Relaxed structures: Ga2Al2SbAs3

Biaxial strain was applied to Ga2Al2SbAs3 in the (010) plane. Positive strain is tensile. Indices refer to the conventional cell of the ordered crystal (Cm). On the hexagonal axes of the simpler crystal in which Sb and As aren't told apart, (010) is of the type {11-20}. The atoms and the rest of the lattice relaxed, so that the only stress is the imposed one.

Ga2Al2SbAs3 (Cm), +0.75% biaxial strain in the (010) plane, relaxed in PBE (VASP):
{"group": "Cm", "cell": {"a": 13.839, "b": 4.126, "c": 7.227, "beta": 100.03}, "sites": [["Al", "2a", 0.0025, 0, 0], ["Al", "2a", 0.4893, 0, 0.497], ["As", "2a", 0.1873, 0, 0.0623], ["As", "2a", 0.4361, 0.5, 0.3059], ["As", "2a", 0.4401, 0, 0.8174], ["Ga", "2a", 0.2522, 0.5, 0.2381], ["Ga", "2a", 0.256, 0, 0.7672], ["Sb", "2a", 0.1864, 0.5, 0.5621]]}

Ga2Al2SbAs3 (Cm), +1.5% biaxial strain in the (010) plane, relaxed in PBE (VASP):
{"group": "Cm", "cell": {"a": 13.942, "b": 4.111, "c": 7.281, "beta": 100.03}, "sites": [["Al", "2a", 0.0026, 0, 0.0005], ["Al", "2a", 0.4897, 0, 0.4975], ["As", "2a", 0.1872, 0, 0.0617], ["As", "2a", 0.436, 0.5, 0.3056], ["As", "2a", 0.4398, 0, 0.8169], ["Ga", "2a", 0.2523, 0.5, 0.2386], ["Ga", "2a", 0.2561, 0, 0.7677], ["Sb", "2a", 0.1863, 0.5, 0.5616]]}

Ga2Al2SbAs3 (Cm), +2.25% biaxial strain in the (010) plane, relaxed in PBE (VASP):
{"group": "Cm", "cell": {"a": 14.045, "b": 4.098, "c": 7.335, "beta": 100.03}, "sites": [["Al", "2a", 0.0026, 0, 0.0009], ["Al", "2a", 0.49, 0, 0.498], ["As", "2a", 0.1871, 0, 0.0611], ["As", "2a", 0.4358, 0.5, 0.3054], ["As", "2a", 0.4396, 0, 0.8164], ["Ga", "2a", 0.2525, 0.5, 0.2391], ["Ga", "2a", 0.2562, 0, 0.7681], ["Sb", "2a", 0.1863, 0.5, 0.5612]]}

Ga2Al2SbAs3 (Cm), +2.25% biaxial strain in the (010) plane, other dimensions held, relaxed in PBE (VASP):
{"group": "Cm", "cell": {"a": 14.045, "b": 4.143, "c": 7.335, "beta": 100.03}, "sites": [["Al", "2a", 0.0025, 0, 0.0004], ["Al", "2a", 0.4898, 0, 0.4976], ["As", "2a", 0.1873, 0, 0.0616], ["As", "2a", 0.436, 0.5, 0.3059], ["As", "2a", 0.4397, 0, 0.8169], ["Ga", "2a", 0.2523, 0.5, 0.2386], ["Ga", "2a", 0.256, 0, 0.7673], ["Sb", "2a", 0.1865, 0.5, 0.5618]]}
